Relaxed structures: PdNiSi2

Films of PdNiSi2 with (010) faces were cut to different thicknesses. Each has the bulk's composition, and bare surfaces. Indices refer to the conventional cell of the ordered crystal (P21/m). The in-plane lattice was held at the bulk's, and all atoms relaxed.

The (010) surface of PdNiSi2 (P21/m), 3.4 Å film, relaxed in PBE (VASP):
8
Lattice="5.9387 -0.0001 0 -0.0442 5.4189 0 0 0 14.7013" pbc="T T F"
Si 0.239 1.794 6.616
Pd 4.728 5.34 6.597
Si 2.604 4.352 6.652
Ni 4.1 2.697 6.837
Ni 1.794 2.722 7.864
Si 3.29 1.067 8.05
Pd 1.166 0.079 8.104
Si 5.656 3.625 8.085

The (010) surface of PdNiSi2 (P21/m), 5.1 Å film, relaxed in PBE (VASP):
12
Lattice="5.9387 -0.0001 0 -0.0442 5.4189 0 0 0 16.4026" pbc="T T F"
Pd 4.745 5.358 6.522
Si 2.576 4.307 6.635
Si 0.289 1.886 6.653
Ni 4.085 2.654 6.852
Pd 1.165 0.066 8.201
Si 3.421 0.979 8.201
Ni 1.841 2.721 8.201
Si 5.5 3.728 8.201
Ni 4.085 2.654 9.551
Si 0.289 1.886 9.749
Si 2.576 4.307 9.768
Pd 4.745 5.358 9.881

The (010) surface of PdNiSi2 (P21/m), 6.8 Å film, relaxed in PBE (VASP):
16
Lattice="5.9387 -0.0001 0 -0.0442 5.4189 0 0 0 18.1038" pbc="T T F"
Si 0.304 1.886 6.619
Si 2.549 4.292 6.6
Pd 4.716 5.355 6.567
Ni 4.08 2.661 6.819
Pd 1.165 0.038 8.161
Si 3.404 1.04 8.197
Ni 1.816 2.738 8.248
Si 5.48 3.656 8.218
Si 0.415 1.763 9.886
Ni 4.078 2.681 9.856
Si 2.49 4.379 9.907
Pd 4.73 5.38 9.943
Ni 1.814 2.758 11.284
Pd 1.179 0.063 11.537
Si 3.345 1.127 11.503
Si 5.591 3.533 11.485
